Crystal record: ZrNbSn (I4/mmm)

The starting structure is a calculated one from the Alexandria database (agm002247288).

How was it computed?
r2SCAN: meta-GGA DFT (our DFT code), gave the structure
HSE06: hybrid DFT (our DFT code), at the r2SCAN geometry
PBEsol: plane-wave DFT (our DFT code), relaxed for itself

Computing times, on virtual CPUs of a shared AMD EPYC server
Method | k-points | One run
r2SCAN (our DFT code) | 9×9×9 | 52 s on 1 CPU
r2SCAN (VASP) | 9×9×9 | not given
PBEsol (our DFT code) | 9×9×9 | 28 s on 1 CPU
OFR2 (VASP) | 9×9×9 | not given
r2SCAN+D3(BJ)-ATM (our DFT code) | 9×9×9 | 52 s on 1 CPU
rMS-RPBEl (VASP) | 9×9×9 | not given
HSE06 (our DFT code) | 9×9×9 | 62 s on 12 CPUs
PBEsol+DMFT (w2dynamics) | 8×8×8 | not given
One run is the wall time to compute the 6-atom cell from scratch, at fixed geometry with those k-points, plus any analysis of its bands, orbitals and charges, which differs between methods. DMFT's k-points and times are for primitive cells, which can have fewer atoms, and one run covers its bands and all the iterations of its loop.

HSE06 tends to make a metal's bands too wide and its moments too large, so a GGA is often nearer to measurement. The density of states is a broadened average over interpolated bands, and can be 20% or more from the value at the Fermi level itself.

Where are the atoms?
data_ZrNbSn
_symmetry_space_group_name_H-M 'I4/mmm'
_symmetry_Int_Tables_number 139
_cell_length_a 4.045
_cell_length_b 4.045
_cell_length_c 15.574
_cell_angle_alpha 90
_cell_angle_beta 90
_cell_angle_gamma 90
loop_
_atom_site_label
_atom_site_fract_x
_atom_site_fract_y
_atom_site_fract_z
Zr1 0 0 0.1734
Nb1 0 0.5 0
Sn1 0 0 0.3634

What does the calculation predict?
Property | Method and value
Formation energy (eV/atom) | r2SCAN gives −0.474, PBEsol gives −0.463
Volume per atom (Å³) | r2SCAN gives 21.23, PBEsol gives 20.62
Bulk modulus (GPa) | PBEsol gives 136
Density of states at E_F (states/eV per atom) | r2SCAN gives 0.52, HSE06 gives 0.42, PBEsol gives 0.56
Shear modulus (GPa) | PBEsol gives 45
Highest phonon at Γ (cm⁻¹) | PBEsol gives 243

It has no band gap in r2SCAN, and the states at the Fermi level are mainly Zr d and Nb d. It has none in HSE06 either. Dynamical mean-field theory (PBEsol+DMFT in w2dynamics; U = 3 eV and J = 0.48 eV on Nb d) describes the paramagnet at 600 K. Such results depend on U and J. The paramagnet is a Fermi liquid. It has a mass enhancement of 1.1 and no large unscreened d moment.

What is known of its stability?
At 0 K, PBEsol finds no imaginary vibration at the zone centre, though the machine-learned potential MACE-MPA-0 finds it unstable, with imaginary vibration in a supercell of 24 atoms (down to 58i cm⁻¹).